Computed properties of Nb2Br5Cl3 (Cm)

Nb2Br5Cl3 was modelled from NbCl4 (C2/m) by replacing 62.5% of the Cl by Br in an ordered pattern.

PBE+D3(BJ): plane-wave DFT, gave the structure
HSE06+D3(BJ)-ATM: hybrid DFT, at the PBE+D3(BJ) geometry
PET-MAD-S 1.6+D3(BJ): machine-learned potential, relaxed for itself

Computing times, on virtual CPUs of a shared Intel Xeon (Granite Rapids) server
Method | k-points | One run
PBE+D3(BJ) | 5×5×5 | 2.9 min on 1 CPU
r2SCAN+D3(BJ)-ATM | 5×5×5 | 1.7 min on 1 CPU
HSE06+D3(BJ)-ATM | 3×3×3 | 6.1 min on 2 CPUs
PET-MAD-S 1.6+D3(BJ) | n/a | under 1 s on 1 CPU
One run is the wall time to compute the 10-atom cell from scratch, at fixed geometry with those k-points, plus any analysis of its bands, orbitals and charges, which differs between methods.

The formation energy's elemental references include the Br2 molecule.

The crystal is monoclinic (Cm). Its primitive cell in POSCAR format:
Nb2Br5Cl3
1.0
6.0751 -3.4773 -0.1001
6.0751 3.4773 -0.1001
-5.5941 0 6.5562
Cl Br Nb
3 5 2
Direct
0.3178 0.3178 0.8565
0.6764 0.6764 0.1384
0.7931 0.7931 0.8386
0.2209 0.2209 0.1727
0.79 0.2842 0.3176
0.7131 0.2077 0.6806
0.2077 0.7131 0.6806
0.2842 0.79 0.3176
0.2196 0.7771 0.9987
0.7771 0.2196 0.9987

Property | Method and value
Band gap (eV) | PBE+D3(BJ) gives 0.80, HSE06+D3(BJ)-ATM gives 1.79
Formation energy (eV/atom) | PBE+D3(BJ) gives −1.218, PET-MAD-S 1.6+D3(BJ) gives −1.382
Volume per atom (Å³) | PBE+D3(BJ) gives 27.31, PET-MAD-S 1.6+D3(BJ) gives 27.46
Bulk modulus (GPa) | PBE+D3(BJ) gives 16, PET-MAD-S 1.6+D3(BJ) gives 17

In PBE+D3(BJ) the gap is nearly direct; the valence edge is mainly Nb d; the conduction edge is mainly Nb d.

At 0 K, PBE+D3(BJ) finds no imaginary vibration at the zone centre. Its PBE+D3(BJ) energy of mixing from NbCl4 and NbBr4 in the C2/m structure is +13 meV/atom.